Computed properties of Ni8Mg (I4/mmm)

This crystal was built from Ni8Al (I4/mmm) by replacing Al by Mg.

Our DFT code relaxed the cell in r2SCAN, with our DFT code's soft PAW datasets, plane waves to 500 eV, Gaussian smearing of 0.1 eV. A copy was also relaxed with the hybrid HSE06 (our DFT code) and PBEsol (our DFT code).

Computing times, on virtual CPUs of a shared AMD EPYC server
Method | k-points | One run
r2SCAN (our DFT code) | 10×10×10 | 3.4 min on 1 CPU
PBEsol (our DFT code) | 10×10×10 | 1.9 min on 1 CPU
r2SCAN (our DFT code, second run) | 10×10×10 | 3.1 min on 2 CPUs
SCAN+rVV10 (VASP) | 10×10×10 | not given
HSE06 (our DFT code) | 10×10×10 | 2.3 min on 16 CPUs
HISS (our DFT code) | 10×10×10 | 2.6 min on 16 CPUs
PBEsol+DMFT (w2dynamics) | 10×10×10 | not given
One run is the wall time to compute the 9-atom cell from scratch, at fixed geometry with those k-points, plus any analysis of its bands, orbitals and charges, which differs between methods. DMFT's k-points and times are for primitive cells, which can have fewer atoms, and one run covers its bands and all the iterations of its loop.

r2SCAN tends to overstate a metal's moments. HSE06 tends to make a metal's bands too wide and its moments too large, so a GGA is often nearer to measurement. The density of states is a broadened average over interpolated bands, and can be 20% or more from the value at the Fermi level itself. Bulk Ni8Mg was computed with parallel spins. At its relaxed geometry under PBEsol, the lower of two antiparallel starts ends within 15 meV per magnetic atom, so the true order is left open. That test may not hold for r2SCAN, which finds much larger moments.

Property | Method and value
Formation energy (eV/atom) | r2SCAN gives 0.005, HSE06 gives −0.099, PBEsol gives −0.006
Spin moment per atom (μB) | r2SCAN gives 0.53, HSE06 gives 0.62, PBEsol gives 0.41
Volume per atom (Å³) | r2SCAN gives 11.06, HSE06 gives 11.71, PBEsol gives 10.91
Bulk modulus (GPa) | r2SCAN gives 178, PBEsol gives 188
Density of states at E_F (states/eV per atom) | r2SCAN gives 1.07, HSE06 gives 0.22, PBEsol gives 1.55

It has no band gap in r2SCAN, and the states at the Fermi level are mainly Ni d. It has none in HSE06 or HISS either. The force field EAM disagrees on the bulk modulus, giving 122 GPa. Dynamical mean-field theory (PBEsol+DMFT in w2dynamics; U = 8.5 eV and J = 0.93 eV on Ni d) describes the paramagnet at 600 K. Such results depend on U and J. The paramagnet is a Fermi liquid. It has a mass enhancement of 2.2 and no large unscreened d moment.

At 0 K, PBEsol finds no imaginary vibration at the zone centre.

data_Ni8Mg
_symmetry_space_group_name_H-M 'I4/mmm'
_symmetry_Int_Tables_number 139
_cell_length_a 7.51
_cell_length_b 7.51
_cell_length_c 3.528
_cell_angle_alpha 90
_cell_angle_beta 90
_cell_angle_gamma 90
loop_
_atom_site_label
_atom_site_fract_x
_atom_site_fract_y
_atom_site_fract_z
Mg1 0 0 0
Ni1 0.3271 0.3271 0
Ni2 0 0.338 0